Relaxed structures: GaBiTe2

Films of GaBiTe2 with (10-10) faces were cut to different thicknesses. Each has the bulk's composition, and bare surfaces. Indices refer to the conventional cell of the ordered crystal (R-3m). On the cubic axes of the simpler crystal in which Ga and Bi aren't told apart, (10-10) is of the type {211}. The in-plane lattice was held at the bulk's, and all atoms relaxed.

GaBiTe2 (R-3m), relaxed in PBEsol:
{"group": "R-3m", "cell": {"a": 4.389, "c": 21.363}, "sites": [["Bi", "3a", 0, 0, 0], ["Ga", "3b", 0, 0, 0.5], ["Te", "6c", 0, 0, 0.2461]]}

The (10-10) surface of GaBiTe2 (R-3m), 3.8 Å film, relaxed in r2SCAN:
12
Lattice="21.7248 0 0 0 4.4544 0 0 0 15.5327" pbc="T T F"
Te 13.357 2.227 5.839
Bi 7.923 2.227 6.417
Te 1.832 2.227 7.622
Ga 11.474 2.227 7.621
Te 9.573 0 7.714
Ga 3.621 0 7.766
Bi 14.483 0 7.766
Te 19.393 0 7.819
Te 5.41 2.227 7.911
Ga 17.493 2.227 7.912
Bi 21.044 2.227 9.116
Te 15.609 2.227 9.694

The (10-10) surface of GaBiTe2 (R-3m), 3.8 Å film, relaxed in PBEsol:
12
Lattice="21.3659 0 0 0 4.3889 0 0 0 15.5327" pbc="T T F"
Te 13.381 2.194 5.733
Bi 7.983 2.194 6.628
Te 1.797 2.194 7.574
Te 18.849 0 7.658
Ga 3.561 0 7.766
Bi 14.244 0 7.766
Ga 11.662 2.194 7.772
Ga 16.825 2.194 7.761
Te 9.639 0 7.875
Te 5.325 2.194 7.959
Bi 20.505 2.194 8.905
Te 15.107 2.194 9.8

The (10-10) surface of GaBiTe2 (R-3m), 5.1 Å film, relaxed in r2SCAN:
16
Lattice="21.7248 0 0 0 4.4544 0 0 0 16.7991" pbc="T T F"
Te 1.071 2.227 6.2
Ga 19.69 2.227 6.532
Ga 2.927 0 6.892
Te 11.907 2.227 6.999
Bi 8.908 2.227 7.244
Te 5.423 2.227 7.637
Bi 14.07 0 7.826
Te 16.285 2.227 8.24
Te 19.923 0 8.559
Bi 0.414 2.227 8.974
Te 9.06 0 9.162
Bi 5.575 0 9.556
Te 2.576 0 9.8
Ga 11.556 2.227 9.907
Ga 16.518 0 10.267
Te 13.412 0 10.599

The (10-10) surface of GaBiTe2 (R-3m), 5.1 Å film, relaxed in PBEsol:
16
Lattice="21.3659 0 0 0 4.3889 0 0 0 16.7991" pbc="T T F"
Te 1.177 2.194 6.446
Te 11.598 2.194 6.781
Ga 19.435 2.194 6.763
Bi 8.539 2.194 7.045
Ga 2.999 0 7.191
Bi 13.745 0 7.58
Te 5.295 2.194 7.831
Te 15.98 2.194 8.037
Te 19.63 0 8.763
Te 8.949 0 8.968
Bi 0.499 2.194 9.219
Ga 11.245 2.194 9.608
Bi 5.705 0 9.754
Te 2.646 0 10.018
Ga 16.175 0 10.036
Te 13.067 0 10.353

The (10-10) surface of GaBiTe2 (R-3m), 6.3 Å film, relaxed in r2SCAN:
20
Lattice="21.7248 0 0 0 4.4544 0 0 0 18.0654" pbc="T T F"
Bi 8.01 2.227 6.09
Te 1.473 2.227 6.242
Te 9.625 0 7.236
Te 13.376 2.227 7.196
Ga 2.614 0 7.29
Te 5.45 2.227 7.397
Ga 17.175 2.227 7.808
Te 19.579 0 8.131
Bi 14.885 0 8.474
Bi 0 2.227 9.033
Ga 10.862 2.227 9.033
Bi 6.84 0 9.592
Te 2.146 0 9.934
Ga 4.55 2.227 10.257
Te 16.275 2.227 10.669
Te 12.1 0 10.829
Ga 19.11 0 10.775
Te 8.349 2.227 10.87
Te 20.251 2.227 11.824
Bi 13.715 2.227 11.976

The (10-10) surface of GaBiTe2 (R-3m), 6.3 Å film, relaxed in PBEsol:
20
Lattice="21.3659 0 0 0 4.3889 0 0 0 18.0654" pbc="T T F"
Bi 7.807 2.194 6.087
Te 1.478 2.194 6.289
Ga 2.812 0 7.252
Te 9.498 0 7.323
Te 5.178 2.194 7.253
Te 13.152 2.194 7.335
Ga 16.996 2.194 7.946
Te 19.165 0 8.137
Bi 14.674 0 8.616
Bi 0 2.194 9.033
Ga 10.683 2.194 9.033
Bi 6.692 0 9.449
Te 2.201 0 9.928
Ga 4.37 2.194 10.119
Te 11.868 0 10.742
Te 8.214 2.194 10.73
Ga 18.554 0 10.814
Te 16.188 2.194 10.812
Te 19.888 2.194 11.776
Bi 13.559 2.194 11.979

The (10-10) surface of GaBiTe2 (R-3m), 7.6 Å film, relaxed in r2SCAN:
24
Lattice="21.7248 0 0 0 4.4544 0 0 0 19.3318" pbc="T T F"
Te 2.377 2.227 6.005
Te 12.322 2.227 6.543
Ga 18.192 2.227 6.592
Ga 3.916 0 6.844
Te 19.868 0 7.309
Bi 6.533 2.227 7.37
Bi 13.895 0 7.683
Te 8.425 0 8.126
Bi 0.279 2.227 8.244
Te 16.368 2.227 8.942
Ga 10.832 2.227 9.315
Te 2.09 0 9.423
Te 5.151 2.227 9.909
Ga 18.135 0 10.016
Te 12.599 0 10.39
Bi 6.962 0 11.088
Te 20.541 2.227 11.205
Bi 15.071 2.227 11.649
Bi 0.708 0 11.962
Te 9.098 2.227 12.023
Ga 3.326 2.227 12.488
Ga 10.775 0 12.74
Te 16.645 0 12.789
Te 4.865 0 13.327

The (10-10) surface of GaBiTe2 (R-3m), 7.6 Å film, relaxed in PBEsol:
24
Lattice="21.3659 0 0 0 4.3889 0 0 0 19.3318" pbc="T T F"
Te 2.655 2.194 6.14
Ga 17.873 2.194 6.5
Te 11.945 2.194 6.734
Ga 4.144 0 7.023
Te 19.546 0 7.203
Bi 6.579 2.194 7.496
Bi 13.621 0 7.768
Bi 0.301 2.194 8.161
Te 8.462 0 8.419
Te 16.071 2.194 8.813
Te 2.076 0 9.392
Ga 10.62 2.194 9.459
Ga 17.868 0 9.873
Te 5.046 2.194 9.94
Te 12.417 0 10.518
Te 20.026 2.194 10.913
Bi 6.821 0 11.171
Bi 14.867 2.194 11.564
Bi 0.543 0 11.836
Te 8.942 2.194 12.128
Ga 2.978 2.194 12.308
Te 16.542 0 12.598
Ga 10.615 0 12.832
Te 4.467 0 13.192
